Crystal record: TlInPbBr2I2 (Cm)

This crystal was built from In2SnBr2I2 (C2/m) by replacing Sn by Pb, then replacing 50% of the In by Tl in an ordered pattern.

How was it computed?
Structure relaxed by HSE06 in our DFT code. Relaxed separately: r2SCAN (our DFT code) and the machine-learned potential PET-MAD-S 1.6.

Computing times, on virtual CPUs of a shared Intel Xeon server
Method | k-points | One run
HSE06 (our DFT code) | 4×2×4 | 5 min on 2 CPUs
r2SCAN (our DFT code) | 6×3×6 | 3.3 min on 2 CPUs
r2SCAN+rVV10 (our DFT code) | 6×3×6 | 3.8 min on 1 CPU
r2SCANh (our DFT code) | 4×2×4 | 6.8 min on 2 CPUs
PET-MAD-S 1.6 | n/a | under 1 s on 1 CPU
One run is the wall time to compute the 7-atom cell from scratch, at fixed geometry with those k-points, plus any analysis of its bands, orbitals and charges, which differs between methods. Semilocal runs correct the energies, forces and stresses of HSE06 (our DFT code) and r2SCANh (our DFT code) for a coarse k-mesh, and a single run's time leaves them out.

Spin-orbit coupling is left out of the properties listed below, though the crystal holds I, Pb and Tl. The formation energy's elemental references include the Br2 molecule and the I2 molecule. The HSE06 k-mesh is coarse, which can put its gap about 0.05 eV off.

Where are the atoms?
data_TlInPbBr2I2
_symmetry_space_group_name_H-M 'Cm'
_symmetry_Int_Tables_number 8
_cell_length_a 16.743
_cell_length_b 4.482
_cell_length_c 8.245
_cell_angle_alpha 90
_cell_angle_beta 113.29
_cell_angle_gamma 90
loop_
_atom_site_label
_atom_site_fract_x
_atom_site_fract_y
_atom_site_fract_z
Br1 0.5128 0 0.7597
Br2 0.4814 0 0.2376
Tl1 0.869 0 0.424
In1 0.1402 0 0.5746
Pb1 0.9993 0 0.9998
I1 0.7922 0 0.7643
I2 0.2051 0 0.2401

What does the calculation predict?
Band gap (eV): HSE06 gives 2.54, r2SCAN gives 2.09
Formation energy (eV/atom): HSE06 gives −0.831, r2SCAN gives −0.930, PET-MAD-S 1.6 gives −0.939
Volume per atom (Å³): HSE06 gives 40.60, r2SCAN gives 39.32, PET-MAD-S 1.6 gives 39.18
Bulk modulus (GPa): PET-MAD-S 1.6 gives 15
Harmonic-mean electron mass (m_e): r2SCAN gives 0.539

Local-orbital PBEsol in the program SIESTA disagrees on the volume per atom, giving 36.01 Å³.

What is known of its stability?
At 0 K, HSE06 finds no imaginary vibration at the zone centre.